Relaxed structures: TiB

In TiB, one Ti atom in 16 was replaced by Sc, Nb or Hf. All runs used one cell of 32 atoms, in which the atoms and the lattice relaxed.

Nb substituting for Ti in TiB (Pnma), 1 in 16, relaxed in r2SCAN:
32
Lattice="-6.1108 0 -4.5692 6.1091 0 -4.5669 -0.0009 -6.1049 -4.568" pbc="T T T"
B 0.181 -5.342 -10.963
Ti -1.086 -3.808 -9.7
B -2.883 -5.342 -9.615
B 3.238 -5.342 -9.585
B -3.251 -3.807 -8.694
B 2.871 -3.815 -8.679
Ti -5.021 -5.342 -8.577
Ti 1.084 -5.342 -8.573
Ti 1.082 -2.291 -8.573
Nb -1.978 -5.342 -7.41
Ti 4.143 -5.342 -7.409
Ti -1.971 -2.284 -7.411
Ti 4.139 -2.295 -7.41
B -0.176 -3.81 -7.306
B 5.927 -3.818 -7.304
B -0.183 -0.761 -7.305
B 0.198 -5.342 -6.389
B -5.928 -2.293 -6.399
B 0.182 -2.286 -6.397
Ti -4.144 -3.814 -6.289
Ti 1.968 -3.81 -6.298
Ti -4.142 -0.768 -6.299
Ti 1.966 -0.765 -6.288
Ti -1.085 -3.808 -5.121
Ti -1.086 -0.77 -5.132
Ti 5.025 -0.771 -5.12
B -2.875 -2.29 -5.02
B 3.235 -2.289 -5.019
B -3.25 -0.771 -4.126
B 2.871 -0.763 -4.111
Ti 1.082 -2.287 -4.005
B -0.176 -0.769 -2.738

Nb substituting for Ti in TiB (Pnma), 1 in 16, relaxed in PBEsol:
32
Lattice="-6.0674 0 -4.5387 6.0652 0 -4.5357 -0.0011 -6.0768 -4.5372" pbc="T T T"
B 0.18 -5.317 -10.886
B -2.862 -5.317 -9.553
Ti -1.078 -3.791 -9.633
B 3.215 -5.317 -9.524
B -3.229 -3.79 -8.632
B 2.849 -3.798 -8.617
Ti -4.988 -5.317 -8.522
Ti 1.074 -5.317 -8.517
Ti 1.072 -2.281 -8.518
Nb -1.965 -5.317 -7.358
Ti 4.111 -5.317 -7.357
Ti -1.958 -2.273 -7.36
Ti 4.108 -2.284 -7.358
B -0.176 -3.792 -7.258
B 5.884 -3.8 -7.257
B -0.183 -0.758 -7.259
B -5.885 -2.282 -6.353
B 0.182 -2.275 -6.351
B 0.197 -5.317 -6.343
Ti 1.955 -3.792 -6.257
Ti -4.111 -0.765 -6.259
Ti -4.114 -3.796 -6.249
Ti 1.953 -0.762 -6.247
Ti -1.076 -3.791 -5.084
Ti -1.077 -0.766 -5.096
Ti 4.99 -0.767 -5.083
B -2.854 -2.28 -4.989
B 3.213 -2.278 -4.988
B -3.228 -0.767 -4.095
B 2.85 -0.76 -4.08
Ti 1.073 -2.277 -3.98
B -0.175 -0.765 -2.721

Hf substituting for Ti in TiB (Pnma), 1 in 16, relaxed in r2SCAN:
32
Lattice="-6.1413 0 -4.5929 6.1264 0 -4.573 -0.0075 -6.1189 -4.583" pbc="T T T"
B 0.161 -5.354 -11.007
B -2.908 -5.354 -9.67
Ti -1.105 -3.809 -9.746
B 3.225 -5.354 -9.594
B -3.279 -3.807 -8.748
B 2.865 -3.824 -8.7
Ti -5.055 -5.354 -8.613
Ti 1.076 -5.354 -8.593
Ti 1.077 -2.297 -8.604
Hf -2.005 -5.354 -7.423
Ti 4.142 -5.354 -7.429
Ti -1.987 -2.29 -7.444
Ti 4.146 -2.299 -7.434
B -0.17 -3.81 -7.314
B 5.938 -3.827 -7.322
B -0.196 -0.762 -7.332
B 0.209 -5.354 -6.393
B -5.958 -2.299 -6.43
B 0.176 -2.29 -6.42
Ti -4.19 -3.821 -6.304
Ti 1.971 -3.818 -6.315
Ti -4.162 -0.771 -6.325
Ti 1.944 -0.768 -6.294
Ti -1.098 -0.78 -5.163
Ti -1.089 -3.81 -5.127
Ti 5.045 -0.779 -5.117
B -2.893 -2.302 -5.048
B 3.241 -2.287 -5.038
B -3.272 -0.782 -4.165
B 2.872 -0.765 -4.117
Ti 1.084 -2.293 -4.022
B -0.163 -0.779 -2.731

Hf substituting for Ti in TiB (Pnma), 1 in 16, relaxed in PBEsol:
32
Lattice="-6.0977 0 -4.5628 6.0819 0 -4.5417 -0.0079 -6.0905 -4.5523" pbc="T T T"
B 0.159 -5.329 -10.93
Ti -1.097 -3.791 -9.678
B -2.889 -5.329 -9.609
B 3.201 -5.329 -9.53
B -3.259 -3.789 -8.688
Ti -5.022 -5.329 -8.559
B 2.843 -3.806 -8.638
Ti 1.066 -5.329 -8.538
Ti 1.066 -2.286 -8.548
Hf -1.994 -5.329 -7.371
Ti 4.111 -5.329 -7.377
Ti -1.975 -2.28 -7.393
Ti 4.115 -2.288 -7.382
B -0.169 -3.792 -7.268
B 5.893 -3.809 -7.274
B -0.196 -0.759 -7.285
B -5.915 -2.288 -6.385
B 0.174 -2.279 -6.374
B 0.209 -5.329 -6.348
Ti -4.159 -3.803 -6.264
Ti 1.958 -3.799 -6.275
Ti -4.131 -0.769 -6.285
Ti 1.931 -0.765 -6.254
Ti -1.08 -3.793 -5.091
Ti -1.089 -0.777 -5.126
Ti 5.01 -0.775 -5.08
B -2.871 -2.292 -5.017
B 3.218 -2.276 -5.007
B -3.251 -0.779 -4.136
B 2.851 -0.762 -4.086
Ti 1.074 -2.282 -3.996
B -0.161 -0.776 -2.715
